Relaxed structures: Gd2Hf2O7

In Gd2Hf2O7, one Hf atom in 8 was replaced by In or Bi. All runs used one cell of 44 atoms, in which the atoms and the lattice relaxed.

Gd2Hf2O7 (Fd-3m), spin-polarized, relaxed in PBEsol:
{"group": "Fd-3m", "origin": 2, "cell": {"a": 10.481}, "sites": [["Gd", "16d", 0, 0, 0.5], ["Hf", "16c", 0, 0, 0], ["O", "8b", 0.125, 0.125, 0.625], ["O", "48f", 0.0874, 0.375, 0.375]]}

Gd2Hf2O7 (Fd-3m), spin-polarized, relaxed in r2SCAN:
{"group": "Fd-3m", "origin": 2, "cell": {"a": 10.536}, "sites": [["Gd", "16d", 0, 0, 0.5], ["Hf", "16c", 0, 0, 0], ["O", "8b", 0.125, 0.125, 0.625], ["O", "48f", 0.0861, 0.375, 0.375]]}

In substituting for Hf in Gd2Hf2O7 (Fd-3m), 1 in 8, spin-polarized, relaxed in PBEsol:
{"group": "P2/m", "cell": {"a": 7.403, "b": 7.437, "c": 10.481, "beta": 90.47}, "sites": [["Gd", "1b", 0, 0.5, 0], ["Gd", "1c", 0, 0, 0.5], ["Gd", "1e", 0.5, 0.5, 0], ["Gd", "1g", 0.5, 0, 0.5], ["Gd", "4o", 0.2493, 0.249, 0.7511], ["Hf", "1d", 0.5, 0, 0], ["Hf", "1f", 0, 0.5, 0.5], ["Hf", "1h", 0.5, 0.5, 0.5], ["Hf", "4o", 0.2472, 0.2497, 0.249], ["In", "1a", 0, 0, 0], ["O", "2m", 0.2468, 0, 0.3345], ["O", "2m", 0.2513, 0, 0.6232], ["O", "2m", 0.255, 0, 0.9035], ["O", "2n", 0.2509, 0.5, 0.5868], ["O", "2n", 0.2511, 0.5, 0.1627], ["O", "2n", 0.2532, 0.5, 0.8743], ["O", "4o", 0.0273, 0.2231, 0.1274], ["O", "4o", 0.0366, 0.2872, 0.3758], ["O", "4o", 0.4563, 0.2116, 0.1236], ["O", "4o", 0.4588, 0.2877, 0.3756]]}

In substituting for Hf in Gd2Hf2O7 (Fd-3m), 1 in 8, spin-polarized, relaxed in r2SCAN:
{"group": "P2/m", "cell": {"a": 7.441, "b": 7.473, "c": 10.542, "beta": 90.4}, "sites": [["Gd", "1b", 0, 0.5, 0], ["Gd", "1c", 0, 0, 0.5], ["Gd", "1e", 0.5, 0.5, 0], ["Gd", "1g", 0.5, 0, 0.5], ["Gd", "4o", 0.2488, 0.2496, 0.7506], ["Hf", "1d", 0.5, 0, 0], ["Hf", "1f", 0, 0.5, 0.5], ["Hf", "1h", 0.5, 0.5, 0.5], ["Hf", "4o", 0.2477, 0.2496, 0.2493], ["In", "1a", 0, 0, 0], ["O", "2m", 0.247, 0, 0.3335], ["O", "2m", 0.2511, 0, 0.6234], ["O", "2m", 0.2545, 0, 0.906], ["O", "2n", 0.2507, 0.5, 0.5857], ["O", "2n", 0.2508, 0.5, 0.1641], ["O", "2n", 0.2531, 0.5, 0.8744], ["O", "4o", 0.0292, 0.2206, 0.1275], ["O", "4o", 0.0381, 0.2887, 0.3757], ["O", "4o", 0.4557, 0.2101, 0.1238], ["O", "4o", 0.4577, 0.289, 0.3756]]}

Bi substituting for Hf in Gd2Hf2O7 (Fd-3m), 1 in 8, spin-polarized, relaxed in PBEsol:
44
Lattice="5.2674 -0.0145 5.2674 5.2684 0 -5.2684 -0.0145 10.554 -0.0145" pbc="T T T"
O 5.273 8.27 -5.254
Bi 6.504 1.246 -4.023
Gd 6.563 6.559 -3.964
Hf 3.942 9.185 -3.967
O 5.127 10.488 -2.789
O 7.86 7.902 -2.666
O 7.923 0.285 -2.603
O 2.664 2.632 -2.594
O 5.643 2.651 -2.629
O 7.884 4.916 -2.642
O 4.88 7.879 -2.632
O 5.229 5.261 -2.275
Gd 6.472 9.159 -1.367
Hf 9.18 1.365 -1.346
Hf 6.58 3.985 -1.328
Hf 3.928 6.556 -1.331
Gd 9.192 6.626 -1.334
Hf 1.291 9.185 -1.316
Gd 4.08 1.46 -1.178
O 7.819 2.624 -0.423
O 2.626 7.879 -0.378
O 10.455 2.486 -0.072
O 5.175 3.176 -0.084
O 2.469 10.488 -0.131
O 2.983 5.261 -0.03
O 7.461 5.286 0.002
O 10.492 5.301 -0.035
O 5.238 7.508 -0.02
O 5.359 -0.006 0.101
O 8.544 0.112 0.129
O 7.88 7.918 0.327
O 2.629 2.651 0.385
Gd 3.891 9.159 1.214
Hf 3.93 3.985 1.322
Gd 9.177 3.965 1.281
Hf 6.561 6.624 1.303
Gd 6.714 1.141 1.456
O 5.26 5.286 2.203
O 7.718 9.881 2.46
O 4.835 2.624 2.561
O 7.869 5.74 2.611
O 5.585 7.918 2.622
O 5.387 0.112 3.286
Gd 6.539 3.965 3.918

Bi substituting for Hf in Gd2Hf2O7 (Fd-3m), 1 in 8, spin-polarized, relaxed in r2SCAN:
44
Lattice="5.2834 -0.0204 5.2834 5.2989 0 -5.2989 -0.0204 10.5891 -0.0204" pbc="T T T"
O 5.318 8.392 -5.27
Bi 6.533 1.252 -4.054
Gd 6.593 6.627 -3.994
Hf 3.943 9.237 -3.978
O 5.169 10.525 -2.832
O 5.672 2.662 -2.673
O 7.932 4.892 -2.656
O 4.871 7.904 -2.66
O 7.916 7.937 -2.671
O 7.94 0.328 -2.648
O 2.667 2.664 -2.621
O 5.262 5.278 -2.264
Hf 9.223 1.342 -1.364
Gd 9.229 6.612 -1.358
Hf 6.601 3.974 -1.345
Hf 3.952 6.594 -1.336
Hf 1.311 9.237 -1.345
Gd 6.556 9.225 -1.344
Gd 4.046 1.402 -1.243
O 7.842 2.595 -0.45
O 2.628 7.904 -0.417
O 10.487 2.461 -0.1
O 5.208 3.133 -0.08
O 2.456 10.525 -0.12
O 8.496 0.026 0.033
O 3.024 5.278 -0.027
O 7.492 5.276 -0.01
O 10.551 5.332 -0.036
O 5.272 7.521 -0.017
O 5.364 -0.01 0.075
O 2.616 2.662 0.383
O 7.926 7.912 0.374
Hf 3.944 3.974 1.313
Gd 9.232 3.989 1.3
Hf 6.59 6.608 1.302
Gd 3.944 9.225 1.267
Gd 6.681 1.234 1.393
O 5.279 5.276 2.204
O 7.787 10.053 2.498
O 4.838 2.595 2.553
O 7.908 5.731 2.619
O 5.663 7.912 2.638
O 5.321 0.026 3.207
Gd 6.588 3.989 3.944
